Relaxed structures: Mn2Fe4PdNi5

One point defect at a time was put into Mn2Fe4PdNi5: Fe vacancy (next to 2 Fe, 2 Mn and 8 Ni); Ni vacancy (next to 6 Fe, 2 Mn, 3 Ni and 1 Pd); Mn-on-Ni antisite (next to 4 Fe, 4 Mn, 2 Ni and 2 Pd). The perfect cell has 24 atoms. Its lattice was held, and the atoms relaxed.

Mn2Fe4PdNi5 (P2/m), spin-polarized, relaxed in r2SCAN (doubtful):
{"group": "P2/m", "cell": {"a": 5.353, "b": 3.422, "c": 8.366, "beta": 108.44}, "sites": [["Fe", "1a", 0, 0, 0], ["Fe", "1d", 0.5, 0, 0], ["Fe", "2m", 0.1611, 0, 0.3141], ["Mn", "2m", 0.3446, 0, 0.6693], ["Ni", "1h", 0.5, 0.5, 0.5], ["Ni", "2n", 0.1709, 0.5, 0.8406], ["Ni", "2n", 0.329, 0.5, 0.161], ["Pd", "1f", 0, 0.5, 0.5]]}

A neutral Fe vacancy (next to 2 Fe, 2 Mn and 8 Ni) in Mn2Fe4PdNi5 (P2/m), 24-atom cell, spin-polarized, relaxed in PBEsol:
{"group": "C2/m", "cell": {"a": 10.027, "b": 7.134, "c": 7.947, "beta": 108.53}, "sites": [["Fe", "2b", 0, 0.5, 0], ["Fe", "4i", 0.1626, 0.5, 0.6768], ["Fe", "4i", 0.1691, 0, 0.6807], ["Fe", "4i", 0.2412, 0, 0.0039], ["Mn", "4i", 0.0755, 0.5, 0.3289], ["Mn", "4i", 0.078, 0, 0.3018], ["Ni", "4h", 0, 0.2404, 0.5], ["Ni", "8j", 0.0849, 0.2532, 0.8371], ["Ni", "8j", 0.1654, 0.2569, 0.1568], ["Pd", "4f", 0.25, 0.25, 0.5]]}

A neutral Fe vacancy (next to 2 Fe, 2 Mn and 8 Ni) in Mn2Fe4PdNi5 (P2/m), 24-atom cell, spin-polarized, relaxed in r2SCAN (doubtful):
{"group": "C2/m", "cell": {"a": 10.707, "b": 6.844, "c": 8.366, "beta": 108.44}, "sites": [["Fe", "2b", 0, 0.5, 0], ["Fe", "4i", 0.1612, 0, 0.6773], ["Fe", "4i", 0.1715, 0.5, 0.6845], ["Fe", "4i", 0.2311, 0, 0.0135], ["Mn", "4i", 0.0739, 0.5, 0.3429], ["Mn", "4i", 0.0765, 0, 0.2877], ["Ni", "4h", 0, 0.223, 0.5], ["Ni", "8j", 0.0881, 0.2599, 0.8416], ["Ni", "8j", 0.1703, 0.2809, 0.1601], ["Pd", "4f", 0.25, 0.25, 0.5]]}

A neutral Ni vacancy (next to 6 Fe, 2 Mn, 3 Ni and 1 Pd) in Mn2Fe4PdNi5 (P2/m), 24-atom cell, spin-polarized, relaxed in PBEsol:
23
Lattice="5.0135 3.5671 0.0063 5.0135 -3.5671 0.0063 -2.5162 0 -7.5376" pbc="T T T"
Fe -0.011 -0.03 -7.532
Fe 5.003 0.03 -7.526
Ni 1.244 -1.784 -6.317
Ni 3.741 -1.784 -6.34
Ni 1.248 1.784 -6.3
Ni 3.741 1.784 -6.34
Mn 0.026 0 -5.089
Fe 2.467 0 -5.109
Mn 5.04 0 -5.082
Fe 7.481 0 -5.103
Ni 1.256 -1.784 -3.764
Ni 1.253 1.784 -3.76
Pd 3.761 1.784 -3.754
Pd 3.766 -1.784 -3.739
Fe 0.042 0.023 -2.424
Mn 2.482 -0.027 -2.441
Fe 5.056 -0.023 -2.418
Mn 7.496 0.027 -2.435
Ni 6.265 -1.784 -1.235
Ni 3.758 1.784 -1.19
Ni 6.232 1.784 -1.231
Fe 5.002 -3.543 0.007
Fe 5.002 -0.024 0.007

A neutral Ni vacancy (next to 6 Fe, 2 Mn, 3 Ni and 1 Pd) in Mn2Fe4PdNi5 (P2/m), 24-atom cell, spin-polarized, relaxed in r2SCAN (doubtful):
23
Lattice="5.3533 3.4221 -0.0103 5.3533 -3.4221 -0.0103 -2.6614 0 -7.9312" pbc="T T T"
Ni 4.023 -1.711 -6.701
Ni 1.357 1.711 -6.671
Ni 4.012 1.711 -6.682
Ni 1.349 -1.711 -6.648
Fe 8.026 -0.005 -5.458
Fe 2.673 0.005 -5.448
Mn 0.064 0 -5.321
Mn 5.417 0 -5.331
Pd 4.038 -1.711 -3.994
Ni 1.367 1.711 -3.963
Pd 4.035 1.711 -3.951
Ni 6.699 1.711 -3.975
Mn 2.647 -0.054 -2.613
Mn 8.001 0.054 -2.624
Fe 5.391 -0.064 -2.496
Fe 0.038 0.064 -2.486
Ni 6.755 -1.711 -1.287
Ni 4.001 1.711 -1.263
Ni 6.599 1.711 -1.294
Fe 5.333 -3.377 -0.019
Fe 2.666 -0.063 -0.018
Fe 5.333 -0.045 -0.019
Fe 8.02 0.063 -0.028

A neutral Mn-on-Ni antisite (next to 4 Fe, 4 Mn, 2 Ni and 2 Pd) in Mn2Fe4PdNi5 (P2/m), 24-atom cell, spin-polarized, relaxed in PBEsol (doubtful):
{"group": "C2/m", "cell": {"a": 10.027, "b": 7.134, "c": 7.947, "beta": 108.53}, "sites": [["Fe", "4e", 0.25, 0.25, 0], ["Fe", "4g", 0, 0.2497, 0], ["Fe", "8j", 0.1681, 0.249, 0.6789], ["Mn", "2d", 0, 0.5, 0.5], ["Mn", "8j", 0.0766, 0.2506, 0.3261], ["Ni", "2c", 0, 0, 0.5], ["Ni", "4i", 0.085, 0, 0.835], ["Ni", "4i", 0.0853, 0.5, 0.8361], ["Ni", "4i", 0.1643, 0.5, 0.1595], ["Ni", "4i", 0.1648, 0, 0.1587], ["Pd", "4i", 0.2494, 0, 0.4991]]}

A neutral Mn-on-Ni antisite (next to 4 Fe, 4 Mn, 2 Ni and 2 Pd) in Mn2Fe4PdNi5 (P2/m), 24-atom cell, spin-polarized, relaxed in r2SCAN (doubtful):
{"group": "C2/m", "cell": {"a": 10.707, "b": 6.844, "c": 8.366, "beta": 108.44}, "sites": [["Fe", "4e", 0.25, 0.25, 0], ["Fe", "4g", 0, 0.2518, 0], ["Fe", "8j", 0.1701, 0.2415, 0.6878], ["Mn", "2d", 0, 0.5, 0.5], ["Mn", "8j", 0.0803, 0.2387, 0.3247], ["Ni", "2c", 0, 0, 0.5], ["Ni", "4i", 0.0841, 0.5, 0.8377], ["Ni", "4i", 0.0861, 0, 0.843], ["Ni", "4i", 0.1629, 0.5, 0.1593], ["Ni", "4i", 0.1687, 0, 0.1597], ["Pd", "4i", 0.2456, 0.5, 0.498]]}
